Relaxed structures: FeTeS

Superlattices of FeTeS and FeSeS were built with (001) interfaces. Each has n planes of Te and then n of Se, and n was varied. Indices refer to the conventional cell of the ordered crystal (Pmn21). Each stands free: its atoms and lattice relaxed, so the two kinds of layer share one in-plane lattice. The two pure crystals are given unstrained, in the same structure.

Fe2TeSeS2 (Pm), 2 + 2 superlattice, relaxed in PBEsol (Quantum ESPRESSO):
{"group": "Pm", "cell": {"a": 4.69, "b": 3.532, "c": 11.304, "beta": 90.07}, "sites": [["Fe", "1a", 0.2201, 0, 0.0096], ["Fe", "1a", 0.2264, 0, 0.4934], ["Fe", "1b", 0.7576, 0.5, 0.249], ["Fe", "1b", 0.7951, 0.5, 0.7543], ["S", "1a", 0.0199, 0, 0.1852], ["S", "1a", 0.0427, 0, 0.6804], ["S", "1b", 0.9685, 0.5, 0.9386], ["S", "1b", 0.971, 0.5, 0.4262], ["Se", "1a", 0.458, 0, 0.3119], ["Se", "1b", 0.5215, 0.5, 0.0697], ["Te", "1a", 0.4738, 0, 0.8198], ["Te", "1b", 0.5454, 0.5, 0.5619]]}
